Relaxed structures: ReAg2Cl6

Sheets with different numbers of (0001) layers were taken from layered ReAg2Cl6, stacked as in the bulk. Each sheet stands free in vacuum, and its atoms and in-plane lattice relaxed.

ReAg2Cl6 (R-3), spin-polarized, relaxed in rev-vdW-DF2 (VASP):
{"group": "R-3", "cell": {"a": 6.509, "c": 16.744}, "sites": [["Ag", "6c", 0, 0, 0.2568], ["Cl", "18f", 0.0142, 0.6167, 0.2484], ["Re", "3b", 0, 0, 0.5]]}

A sheet of ReAg2Cl6 (R-3), 1 layer, spin-polarized, relaxed in rev-vdW-DF2 (VASP):
9
Lattice="6.6238 0 0 -3.3119 5.7364 0 0 0 16.0198" pbc="T T F"
Cl 0.845 2.088 6.626
Cl -1.926 3.961 6.626
Cl 1.081 5.424 6.626
Ag 3.312 1.912 7.634
Re 0 3.824 8.01
Ag 0 0 8.386
Cl -1.081 2.225 9.394
Cl 1.926 3.688 9.394
Cl -0.845 5.56 9.394

A sheet of ReAg2Cl6 (R-3), 2 layers, spin-polarized, relaxed in rev-vdW-DF2 (VASP):
18
Lattice="6.5387 0 0 -3.2693 5.6627 0 0 0 21.6017" pbc="T T F"
Cl 0.758 1.99 6.62
Cl -1.926 4.011 6.62
Cl 1.167 5.325 6.62
Ag 3.269 1.888 7.245
Re 0 3.775 7.947
Ag 0 0 9.415
Cl -1.177 2.254 9.376
Cl 1.905 3.516 9.376
Cl -0.728 5.555 9.376
Cl 4.633 0.259 12.226
Cl 1.177 1.521 12.226
Ag 0 3.775 12.187
Cl 3.998 3.883 12.226
Re 0 0 13.654
Ag 3.269 1.888 14.357
Cl -0.758 1.786 14.982
Cl 2.102 4.113 14.982
Cl -1.344 5.427 14.982
